Crystal record: MgCoAs (Pnma)

The starting structure is a calculated one from the Alexandria database (agm002286809).

Method
Structure relaxed by r2SCAN in our DFT code. Also run on that structure: the hybrid HSE06 (our DFT code). Relaxed separately: PBEsol (our DFT code) and the machine-learned potential PET-OMat-S.

Computing times, on virtual CPUs of a shared AMD EPYC server
Method | k-points | One run
r2SCAN (our DFT code) | 5×8×5 | 84 s on 1 CPU
r2SCAN (VASP) | 5×8×5 | not given
PBEsol (our DFT code) | 5×8×5 | 53 s on 1 CPU
r2SCAN (our DFT code, second run) | 5×8×5 | 44 s on 1 CPU
r2SCAN-L (VASP) | 5×8×5 | not given
HSE06 (our DFT code) | 5×8×5 | 85 s on 8 CPUs
HISS (our DFT code) | 5×8×5 | 94 s on 8 CPUs
PET-OMat-S | n/a | under 1 s on 1 CPU
PBEsol+DMFT (w2dynamics) | 10×6×6 | not given
One run is the wall time to compute the 12-atom cell from scratch, at fixed geometry with those k-points, plus any analysis of its bands, orbitals and charges, which differs between methods. DMFT's k-points and times are for primitive cells, which can have fewer atoms, and one run covers its bands and all the iterations of its loop.

The properties listed below are for a state with no moment on Co. HSE06 tends to make a metal's bands too wide and its moments too large, so a GGA is often nearer to measurement. The density of states is a broadened average over interpolated bands, and can be 20% or more from the value at the Fermi level itself.

Properties
Property | r2SCAN | HSE06 | PBEsol | PET-OMat-S
Formation energy (eV/atom) | −0.354 | n/a | −0.430 | −0.378
Volume per atom (Å³) | 14.44 | n/a | 14.32 | 14.84
Bulk modulus (GPa) | n/a | n/a | 122 | 108
Density of states within 0.4 eV of E_F (states/eV per atom) | 0.58 | 0.42 | 0.60 | n/a
Shear modulus (GPa) | n/a | n/a | 52 | 42
Debye temperature from elasticity (K) | n/a | n/a | 399 | 362
Highest phonon at Γ (cm⁻¹) | n/a | n/a | 298 | 285

It has no band gap in r2SCAN, and the states at the Fermi level are mainly Co d. It has none in HSE06 or HISS either. Dynamical mean-field theory (PBEsol+DMFT in w2dynamics; U = 7.3 eV and J = 0.88 eV on Co d; a static U of 2 eV on As p) describes the paramagnet at 600 K. Such results depend on U and J, and some true Mott insulators stay metals. The paramagnet is a Fermi liquid. It has a mass enhancement of 1.4 and no large unscreened d moment.

Stability
At 0 K, PBEsol finds no imaginary vibration at the zone centre.

Structure
data_MgCoAs
_symmetry_space_group_name_H-M 'Pnma'
_symmetry_Int_Tables_number 62
_cell_length_a 6.42
_cell_length_b 3.928
_cell_length_c 6.868
_cell_angle_alpha 90
_cell_angle_beta 90
_cell_angle_gamma 90
loop_
_atom_site_label
_atom_site_fract_x
_atom_site_fract_y
_atom_site_fract_z
Mg1 0.0046 0.25 0.816
Co1 0.1455 0.25 0.4417
As1 0.2859 0.25 0.1191